Relaxed structures: InGaTe3

In InGaTe3, one Ga atom in 8 was replaced by Si, Zn or Sn. All runs used one cell of 40 atoms, in which the atoms and the lattice relaxed.

InGaTe3 (P21/c), relaxed in r2SCAN:
{"group": "P2_1/c", "cell": {"a": 7.514, "b": 8.212, "c": 13.453, "beta": 123.1}, "sites": [["Ga", "4e", 0.285, 0.0365, 0.3571], ["In", "4e", 0.0712, 0.7442, 0.9957], ["Te", "4e", 0.0932, 0.5493, 0.1763], ["Te", "4e", 0.272, 0.0487, 0.1596], ["Te", "4e", 0.4392, 0.7437, 0.9793]]}

InGaTe3 (P21/c), relaxed in PBEsol:
{"group": "P2_1/c", "cell": {"a": 7.397, "b": 8.057, "c": 13.243, "beta": 123.52}, "sites": [["Ga", "4e", 0.2836, 0.0385, 0.3556], ["In", "4e", 0.0773, 0.7461, 0.9996], ["Te", "4e", 0.1039, 0.5449, 0.1823], ["Te", "4e", 0.2845, 0.0534, 0.1594], ["Te", "4e", 0.4406, 0.75, 0.9758]]}

Si substituting for Ga in InGaTe3 (P21/c), 1 in 8, relaxed in r2SCAN:
40
Lattice="-7.5493 8.1712 0.0122 -7.5457 -8.1683 -0.0145 0.1647 0.0181 11.2122" pbc="T T T"
In -8.107 -6.055 0.085
In -8.143 2.032 0.061
Te -11.056 2.075 0.222
Te -3.465 2.095 0.212
Ga -10.77 -3.785 1.587
Ga -10.773 4.365 1.602
Te -6.605 0.397 1.812
Te -14.284 0.361 1.942
Te -8.167 -3.662 1.968
Te -8.179 4.462 2.007
Te -10.616 0.396 3.579
Te -3.006 0.435 3.579
Te -4.667 -3.657 3.754
Te -4.592 4.502 3.815
Ga -8.03 0.284 3.988
Si -0.534 0.282 4.074
Te -7.766 -1.983 5.402
Te -7.751 6.246 5.401
In -3.153 -2.089 5.618
In -10.663 -1.972 5.559
In -4.269 2.032 5.645
In -11.79 2.066 5.587
Te -7.233 -6.173 5.768
Te -7.177 2.019 5.807
Ga -6.9 -0.251 7.219
Ga -14.383 -0.239 7.253
Te -10.338 -4.44 7.39
Te -10.272 3.696 7.413
Te -11.792 -0.298 7.582
Te -4.299 -0.345 7.573
Te -6.754 -4.5 9.194
Te -6.77 3.643 9.218
Te -8.284 -0.41 9.424
Te -0.673 -0.371 9.462
Ga -4.166 -4.359 9.577
Ga -4.168 3.829 9.603
Te -3.893 -2.067 10.959
Te -11.506 -2.043 10.986
In -6.838 5.951 11.103
In -6.774 -2.051 11.168

Si substituting for Ga in InGaTe3 (P21/c), 1 in 8, relaxed in PBEsol:
40
Lattice="-7.418 8.0159 0.044 -7.4197 -8.0182 0.0397 0.098 0.0028 10.9822" pbc="T T T"
In -7.993 -5.957 0.087
In -8.004 1.997 0.091
Te -10.894 1.985 0.324
Te -3.449 2.008 0.25
Ga -10.587 -3.702 1.634
Ga -10.592 4.304 1.643
Te -6.409 0.41 1.826
Te -7.985 -3.629 2.042
Te -13.933 0.379 1.958
Te -8.004 4.363 2.088
Te -10.503 0.334 3.503
Te -2.988 0.372 3.456
Te -4.684 -3.553 3.717
Te -4.631 4.435 3.741
Ga -7.922 0.268 3.939
Si -0.519 0.251 3.953
Te -7.621 -2.007 5.322
Te -7.598 6.052 5.29
In -10.504 -1.967 5.547
In -3.108 -2.033 5.544
In -11.652 2.01 5.504
In -4.245 1.998 5.516
Te -7.191 -6.035 5.734
Te -7.14 2.024 5.756
Ga -6.818 -0.253 7.136
Ga -14.201 -0.266 7.218
Te -10.111 -4.396 7.313
Te -10.07 3.573 7.302
Te -4.225 -0.306 7.515
Te -11.618 -0.274 7.562
Te -6.742 -4.424 8.959
Te -6.766 3.607 9.011
Te -8.278 -0.441 9.286
Te -0.834 -0.417 9.272
Ga -4.16 -4.326 9.387
Ga -4.167 3.736 9.403
Te -3.863 -2.002 10.709
Te -11.324 -1.963 10.79
In -6.708 -2.017 11.014
In -6.755 5.873 10.975

Si substituting for Ga in InGaTe3 (P21/c), 1 in 8, relaxed in HSE06:
40
Lattice="-7.5275 8.2143 -0.003 -7.5223 -8.2099 -0.0553 0.2058 0.0357 11.2294" pbc="T T T"
In -8.064 -6.043 0.134
In -8.114 2.056 0.072
Te -11.005 2.106 0.212
Te -3.427 2.131 0.239
Ga -10.755 -3.771 1.55
Ga -10.74 4.413 1.574
Te -6.576 0.403 1.759
Te -8.149 -3.622 1.932
Te -14.276 0.369 1.904
Te -8.14 4.524 1.946
Te -10.551 0.452 3.553
Te -3.002 0.508 3.583
Te -4.64 -3.658 3.754
Te -4.564 4.558 3.837
Ga -7.965 0.312 3.953
Si -0.546 0.334 4.098
Te -7.739 -1.968 5.35
Te -7.752 6.331 5.373
In -10.618 -1.937 5.479
In -3.133 -2.142 5.635
In -11.732 2.083 5.574
In -4.216 2.038 5.666
Te -7.182 -6.198 5.752
Te -7.097 2.012 5.803
Ga -6.862 -0.275 7.199
Ga -14.323 -0.232 7.207
Te -10.281 -4.463 7.324
Te -10.196 3.703 7.391
Te -4.261 -0.38 7.549
Te -11.726 -0.326 7.527
Te -6.695 -4.549 9.217
Te -6.697 3.607 9.212
Te -8.223 -0.402 9.417
Te -0.614 -0.349 9.497
Ga -4.102 -4.382 9.577
Ga -4.09 3.833 9.603
Te -11.456 -2.062 10.922
Te -3.855 -2.078 10.936
In -6.794 5.935 11.002
In -6.722 -2.066 11.111

Zn substituting for Ga in InGaTe3 (P21/c), 1 in 8, relaxed in r2SCAN:
40
Lattice="-7.4777 8.2312 -0.0211 -7.4844 -8.2376 0.0292 0.156 -0.0344 11.2787" pbc="T T T"
In -6.889 6.222 0.007
In -8.044 2.156 0.058
Te -3.437 2.11 0.228
Te -10.919 2.107 0.283
Ga -10.632 -3.827 1.641
Ga -10.682 4.428 1.636
Te -14.109 0.428 1.747
Te -6.631 0.429 1.805
Te -8.051 -3.721 2.034
Te -8.07 4.532 1.968
Te -3.076 0.494 3.629
Te -10.573 0.416 3.715
Te -4.554 4.527 3.812
Te -4.493 -3.744 3.906
Ga -7.969 0.307 4.039
Zn -0.448 0.308 3.988
Te -7.717 6.183 5.343
Te -7.701 -2.027 5.37
In -3.079 -1.828 5.404
In -10.579 -2.05 5.603
In -4.25 2.03 5.653
Te -7.055 -6.257 5.913
In -11.692 1.899 5.858
Te -7.119 1.963 5.938
Ga -14.363 -0.351 7.19
Ga -6.823 -0.368 7.267
Te -10.265 -4.574 7.457
Te -10.27 3.693 7.473
Te -4.23 -0.484 7.615
Te -11.77 -0.531 7.674
Te -6.751 -4.54 9.324
Te -6.737 3.685 9.282
Te -0.743 -0.5 9.428
Te -8.174 -0.441 9.492
Ga -4.147 3.768 9.649
Ga -4.143 -4.488 9.698
Te -11.336 -2.177 11.056
Te -3.906 -2.162 11.057
In -7.908 -6.295 11.208
In -6.784 -2.137 11.287

Zn substituting for Ga in InGaTe3 (P21/c), 1 in 8, relaxed in PBEsol:
40
Lattice="-7.3933 8.039 0.0102 -7.3519 -8.0014 0.0462 0.1174 -0.0249 11.0413" pbc="T T T"
In -6.794 -1.988 0.092
In -6.794 6.069 0.068
Te -10.823 2.019 0.301
Te -3.428 1.991 0.278
Ga -10.535 4.339 1.64
Ga -10.488 -3.686 1.661
Te -13.832 0.504 1.782
Te -6.44 0.502 1.779
Te -7.936 4.37 2.028
Te -7.905 -3.645 2.084
Te -3.087 0.37 3.539
Te -10.463 0.383 3.56
Te -4.562 -3.595 3.803
Te -4.603 4.434 3.765
Zn -0.487 0.332 3.895
Ga -7.872 0.343 3.954
Te -7.569 -2.006 5.247
Te -7.573 6.011 5.205
In -3.017 -1.911 5.472
In -4.219 1.964 5.531
In -10.428 -1.96 5.562
In -11.583 1.991 5.604
Te -7.015 -6.018 5.853
Te -7.074 1.998 5.867
Ga -14.149 -0.317 7.125
Ga -6.751 -0.347 7.155
Te -10.03 -4.441 7.326
Te -10.055 3.621 7.322
Te -11.562 -0.375 7.601
Te -4.169 -0.388 7.572
Te -6.7 3.662 9.03
Te -6.709 -4.325 9.067
Te -8.194 -0.459 9.318
Te -0.83 -0.498 9.253
Ga -4.107 -4.339 9.467
Ga -4.116 3.67 9.453
Te -11.169 -2.017 10.831
Te -3.819 -2.019 10.809
In -7.817 -6.037 11.014
In -7.853 2.052 11.038

Sn substituting for Ga in InGaTe3 (P21/c), 1 in 8, relaxed in r2SCAN:
40
Lattice="-7.5618 8.2182 -0.0664 -7.515 -8.1776 0.1045 0.1339 -0.1178 11.3333" pbc="T T T"
In -8.101 2.174 0.028
Te -3.466 2.123 0.185
Te -10.981 2.192 0.239
Te -13.963 0.704 1.599
Ga -10.764 4.493 1.633
Ga -10.742 -3.762 1.685
Te -6.687 0.525 1.867
Te -8.138 -3.623 2.001
Te -8.181 4.805 1.975
Te -3.231 0.227 3.68
Te -10.661 0.32 3.714
Sn -0.408 -0.148 3.843
Te -4.582 4.393 3.812
Te -4.533 -3.814 3.943
Ga -8.061 0.257 4.082
Te -7.788 -2.061 5.452
In -10.678 -2.074 5.663
In -3.136 -2.105 5.712
In -4.316 1.881 5.735
Te -7.794 5.864 5.734
In -11.805 1.914 5.762
Te -7.125 -6.355 5.932
Te -7.207 1.923 5.96
Ga -6.922 -0.379 7.316
Ga -14.414 -0.355 7.354
Te -10.369 -4.567 7.541
Te -10.409 3.633 7.524
Te -11.82 -0.477 7.724
Te -4.328 -0.477 7.71
Te -6.804 -4.509 9.314
Te -6.797 3.662 9.335
Te -0.77 -0.464 9.489
Te -8.268 -0.433 9.552
Ga -4.193 3.725 9.677
Ga -4.229 -4.451 9.797
Te -11.438 -2.165 11.164
Te -3.975 -2.159 11.186
In -6.812 6.134 11.19
In -7.976 -6.133 11.311
In -6.852 -2.1 11.34

Sn substituting for Ga in InGaTe3 (P21/c), 1 in 8, relaxed in PBEsol (doubtful: this method may have relaxed the cell to another structure than the given one):
40
Lattice="-7.5796 8.1528 -0.0145 -7.3013 -7.899 0.1042 0.0945 -0.084 11.0724" pbc="T T T"
In -6.784 -1.826 0.131
Te -3.511 2.045 0.175
Te -10.972 2.175 0.222
Ga -10.686 4.449 1.639
Ga -10.552 -3.575 1.677
Te -13.74 0.839 1.708
Te -6.465 0.649 1.86
Te -8.103 4.604 2.039
Te -7.961 -3.526 2.075
Te -3.375 0.315 3.48
Te -10.551 0.492 3.577
Te -4.723 4.394 3.724
Te -4.564 -3.676 3.817
Sn -0.544 0.327 3.853
Ga -7.954 0.411 3.996
Te -7.652 -1.928 5.286
Te -7.795 6.046 5.328
In -3.12 -1.985 5.567
In -10.521 -1.854 5.558
In -4.359 1.974 5.575
In -11.654 2.094 5.646
Te -7.201 2.065 5.917
Te -6.936 -5.896 6.094
Ga -6.85 -0.282 7.201
Ga -14.236 -0.147 7.274
Te -10.093 -4.288 7.365
Te -10.207 3.788 7.389
Te -4.251 -0.352 7.588
Te -11.632 -0.247 7.623
Te -6.707 -4.262 9.108
Te -6.8 3.708 9.055
Te -0.844 -0.553 9.317
Te -8.273 -0.424 9.382
Ga -4.213 3.735 9.439
Ga -4.126 -4.263 9.534
Te -3.826 -1.998 10.944
Te -11.234 -1.884 10.936
In -6.81 6.014 11.015
In -7.836 -5.936 11.095
In -7.972 2.089 11.104

Sn substituting for Ga in InGaTe3 (P21/c), 1 in 8, relaxed in HSE06:
40
Lattice="-7.3355 8.3341 -0.1815 -7.5828 -8.5634 0.1482 0.1842 -0.2267 11.5247" pbc="T T T"
Te -3.336 2.205 0.264
Te -10.712 2.268 0.312
Te -13.793 0.528 1.538
Ga -10.688 -3.974 1.67
Ga -3.211 -3.67 1.734
Te -6.604 0.401 1.816
Te -8.107 -3.737 2.003
Te -8.043 5.269 2.013
Te -3.113 0.343 3.825
Te -10.508 0.467 3.828
Te -4.396 4.552 3.762
Sn -0.313 -0.383 3.857
Te -4.474 -3.963 3.963
Ga -7.881 0.198 4.088
In -10.606 -2.054 5.253
Te -7.738 -2.191 5.394
In -3.169 -2.082 5.465
Te -7.717 5.817 5.793
Te -7.099 -6.897 6.098
Te -6.97 1.753 6.068
In -4.099 1.531 6.208
In -11.627 1.418 6.264
Ga -6.875 -0.606 7.336
Ga -14.304 -0.781 7.376
Te -10.233 3.39 7.573
Te -10.362 -5.071 7.742
Te -11.687 -1.11 7.706
Te -4.288 -0.914 7.784
Te -6.762 -4.966 9.546
Te -8.193 -0.805 9.62
Te -0.706 -0.574 9.665
Te -6.694 3.494 9.656
Ga -4.077 3.54 9.835
Ga -4.155 -4.817 10.008
Te -11.337 -2.636 11.206
Te -3.993 -2.429 11.255
In -7.785 1.535 11.304
In -6.83 -2.575 11.388
In -6.561 6.271 11.374
In -7.935 -6.651 11.468
